Relaxed structures: PtNiCu2Al4

Shear strain was applied to PtNiCu2Al4 between [001] and [010]. The strain is the decrease of the right angle between them, in hundredths of a radian. Indices refer to the conventional cell of the ordered crystal (Pmm2). Only the atoms relaxed in the strained cells.

PtNiCu2Al4 (Pmm2), +2.25% shear strain between [001] and [010], relaxed in PBE (Quantum ESPRESSO):
{"group": "Pm", "cell": {"a": 4.164, "b": 3.087, "c": 8.35, "beta": 91.29}, "sites": [["Al", "1b", 0.498, 0.5, 0.5145], ["Al", "1b", 0.5042, 0.5, 0.9946], ["Al", "1b", 0.9988, 0.5, 0.2418], ["Al", "1b", 0.9998, 0.5, 0.7523], ["Cu", "1a", 0.005, 0, 0.9971], ["Cu", "1a", 0.4972, 0, 0.2452], ["Ni", "1a", 0.4993, 0, 0.7611], ["Pt", "1a", 0.9979, 0, 0.4933]]}

PtNiCu2Al4 (Pmm2), +4.5% shear strain between [001] and [010], relaxed in PBE (Quantum ESPRESSO):
{"group": "Pm", "cell": {"a": 4.165, "b": 3.087, "c": 8.352, "beta": 92.58}, "sites": [["Al", "1b", 0.4962, 0.5, 0.5144], ["Al", "1b", 0.5077, 0.5, 0.9945], ["Al", "1b", 0.9982, 0.5, 0.242], ["Al", "1b", 0.9994, 0.5, 0.7523], ["Cu", "1a", 0.009, 0, 0.9972], ["Cu", "1a", 0.4952, 0, 0.2452], ["Ni", "1a", 0.4983, 0, 0.7609], ["Pt", "1a", 0.996, 0, 0.4935]]}

PtNiCu2Al4 (Pmm2), +6.75% shear strain between [001] and [010], relaxed in PBE (Quantum ESPRESSO):
{"group": "Pm", "cell": {"a": 4.166, "b": 3.087, "c": 8.355, "beta": 93.87}, "sites": [["Al", "1b", 0.4952, 0.5, 0.5143], ["Al", "1b", 0.5099, 0.5, 0.9943], ["Al", "1b", 0.9985, 0.5, 0.7525], ["Al", "1b", 0.9986, 0.5, 0.2421], ["Cu", "1a", 0.0115, 0, 0.9972], ["Cu", "1a", 0.4947, 0, 0.2451], ["Ni", "1a", 0.4963, 0, 0.7608], ["Pt", "1a", 0.9953, 0, 0.4937]]}
